Relaxed structures: Ti3Al

In Ti3Al, one Al atom in 9 was replaced by Zn or Pb. All runs used one cell of 36 atoms, in which the atoms and the lattice relaxed.

Ti3Al (I4/mmm), relaxed in r2SCAN:
{"group": "I4/mmm", "cell": {"a": 3.96, "c": 8.489}, "sites": [["Al", "2b", 0, 0, 0.5], ["Ti", "2a", 0, 0, 0], ["Ti", "4d", 0, 0.5, 0.25]]}

Ti3Al (I4/mmm), relaxed in r2SCAN+SOC:
{"group": "I4/mmm", "cell": {"a": 3.961, "c": 8.479}, "sites": [["Al", "2b", 0, 0, 0.5], ["Ti", "2a", 0, 0, 0], ["Ti", "4d", 0, 0.5, 0.25]]}

Ti3Al (I4/mmm), relaxed in HSE06:
{"group": "I4/mmm", "cell": {"a": 3.944, "c": 8.521}, "sites": [["Al", "2b", 0, 0, 0.5], ["Ti", "2a", 0, 0, 0], ["Ti", "4d", 0, 0.5, 0.25]]}

Ti3Al (I4/mmm), relaxed in HSE03:
{"group": "I4/mmm", "cell": {"a": 3.95, "c": 8.512}, "sites": [["Al", "2b", 0, 0, 0.5], ["Ti", "2a", 0, 0, 0], ["Ti", "4d", 0, 0.5, 0.25]]}

Zn substituting for Al in Ti3Al (I4/mmm), 1 in 9, relaxed in r2SCAN:
{"group": "I4/mmm", "cell": {"a": 11.876, "c": 8.462}, "sites": [["Al", "8h", 0.1667, 0.1667, 0], ["Al", "8j", 0, 0.3331, 0.5], ["Ti", "2a", 0, 0, 0], ["Ti", "4d", 0, 0.5, 0.25], ["Ti", "8h", 0.1667, 0.1667, 0.5], ["Ti", "8i", 0, 0.3331, 0], ["Ti", "16k", 0.1669, 0.3331, 0.25], ["Ti", "16n", 0, 0.1667, 0.2499], ["Zn", "2b", 0, 0, 0.5]]}

Zn substituting for Al in Ti3Al (I4/mmm), 1 in 9, relaxed in PBEsol:
{"group": "I4/mmm", "cell": {"a": 11.787, "c": 8.347}, "sites": [["Al", "8h", 0.1667, 0.1667, 0], ["Al", "8j", 0, 0.3331, 0.5], ["Ti", "2a", 0, 0, 0], ["Ti", "4d", 0, 0.5, 0.25], ["Ti", "8h", 0.1667, 0.1667, 0.5], ["Ti", "8i", 0, 0.333, 0], ["Ti", "16k", 0.1669, 0.3331, 0.25], ["Ti", "16n", 0, 0.1664, 0.2502], ["Zn", "2b", 0, 0, 0.5]]}

Zn substituting for Al in Ti3Al (I4/mmm), 1 in 9, relaxed in r2SCAN+SOC:
{"group": "I4/mmm", "cell": {"a": 11.878, "c": 8.453}, "sites": [["Al", "8h", 0.1667, 0.1667, 0], ["Al", "8j", 0, 0.3331, 0.5], ["Ti", "2a", 0, 0, 0], ["Ti", "4d", 0, 0.5, 0.25], ["Ti", "8h", 0.1668, 0.1668, 0.5], ["Ti", "8i", 0, 0.333, 0], ["Ti", "16k", 0.1669, 0.3331, 0.25], ["Ti", "16n", 0, 0.1666, 0.2499], ["Zn", "2b", 0, 0, 0.5]]}

Zn substituting for Al in Ti3Al (I4/mmm), 1 in 9, relaxed in HSE06:
{"group": "I4/mmm", "cell": {"a": 11.839, "c": 8.488}, "sites": [["Al", "8h", 0.1667, 0.1667, 0], ["Al", "8j", 0, 0.333, 0.5], ["Ti", "2a", 0, 0, 0], ["Ti", "4d", 0, 0.5, 0.25], ["Ti", "8h", 0.1672, 0.1672, 0.5], ["Ti", "8i", 0, 0.3331, 0], ["Ti", "16k", 0.1669, 0.3331, 0.25], ["Ti", "16n", 0, 0.1671, 0.2492], ["Zn", "2b", 0, 0, 0.5]]}

Zn substituting for Al in Ti3Al (I4/mmm), 1 in 9, relaxed in HSE03:
{"group": "I4/mmm", "cell": {"a": 11.854, "c": 8.484}, "sites": [["Al", "8h", 0.1667, 0.1667, 0], ["Al", "8j", 0, 0.333, 0.5], ["Ti", "2a", 0, 0, 0], ["Ti", "4d", 0, 0.5, 0.25], ["Ti", "8h", 0.1672, 0.1672, 0.5], ["Ti", "8i", 0, 0.3331, 0], ["Ti", "16k", 0.1669, 0.3331, 0.25], ["Ti", "16n", 0, 0.1671, 0.2492], ["Zn", "2b", 0, 0, 0.5]]}

Pb substituting for Al in Ti3Al (I4/mmm), 1 in 9, relaxed in r2SCAN:
{"group": "I4/mmm", "cell": {"a": 11.885, "c": 8.592}, "sites": [["Al", "8h", 0.1665, 0.1665, 0], ["Al", "8j", 0, 0.3331, 0.5], ["Pb", "2b", 0, 0, 0.5], ["Ti", "2a", 0, 0, 0], ["Ti", "4d", 0, 0.5, 0.25], ["Ti", "8h", 0.1708, 0.1708, 0.5], ["Ti", "8i", 0, 0.3339, 0], ["Ti", "16k", 0.1668, 0.3332, 0.25], ["Ti", "16n", 0, 0.1686, 0.2429]]}

Pb substituting for Al in Ti3Al (I4/mmm), 1 in 9, relaxed in PBEsol:
{"group": "I4/mmm", "cell": {"a": 11.808, "c": 8.466}, "sites": [["Al", "8h", 0.1664, 0.1664, 0], ["Al", "8j", 0, 0.333, 0.5], ["Pb", "2b", 0, 0, 0.5], ["Ti", "2a", 0, 0, 0], ["Ti", "4d", 0, 0.5, 0.25], ["Ti", "8h", 0.1712, 0.1712, 0.5], ["Ti", "8i", 0, 0.334, 0], ["Ti", "16k", 0.1667, 0.3333, 0.25], ["Ti", "16n", 0, 0.1685, 0.2432]]}

Pb substituting for Al in Ti3Al (I4/mmm), 1 in 9, relaxed in r2SCAN+SOC:
{"group": "I4/mmm", "cell": {"a": 11.89, "c": 8.576}, "sites": [["Al", "8h", 0.1665, 0.1665, 0], ["Al", "8j", 0, 0.3331, 0.5], ["Pb", "2b", 0, 0, 0.5], ["Ti", "2a", 0, 0, 0], ["Ti", "4d", 0, 0.5, 0.25], ["Ti", "8h", 0.1707, 0.1707, 0.5], ["Ti", "8i", 0, 0.3339, 0], ["Ti", "16k", 0.1668, 0.3332, 0.25], ["Ti", "16n", 0, 0.1685, 0.2429]]}

Pb substituting for Al in Ti3Al (I4/mmm), 1 in 9, relaxed in HSE06:
{"group": "I4/mmm", "cell": {"a": 11.83, "c": 8.631}, "sites": [["Al", "8h", 0.1666, 0.1666, 0], ["Al", "8j", 0, 0.3331, 0.5], ["Pb", "2b", 0, 0, 0.5], ["Ti", "2a", 0, 0, 0], ["Ti", "4d", 0, 0.5, 0.25], ["Ti", "8h", 0.1708, 0.1708, 0.5], ["Ti", "8i", 0, 0.3336, 0], ["Ti", "16k", 0.1669, 0.3331, 0.25], ["Ti", "16n", 0, 0.1684, 0.2424]]}

Pb substituting for Al in Ti3Al (I4/mmm), 1 in 9, relaxed in HSE03:
{"group": "I4/mmm", "cell": {"a": 11.851, "c": 8.618}, "sites": [["Al", "8h", 0.1665, 0.1665, 0], ["Al", "8j", 0, 0.3332, 0.5], ["Pb", "2b", 0, 0, 0.5], ["Ti", "2a", 0, 0, 0], ["Ti", "4d", 0, 0.5, 0.25], ["Ti", "8h", 0.1708, 0.1708, 0.5], ["Ti", "8i", 0, 0.3337, 0], ["Ti", "16k", 0.1669, 0.3331, 0.25], ["Ti", "16n", 0, 0.1684, 0.2427]]}
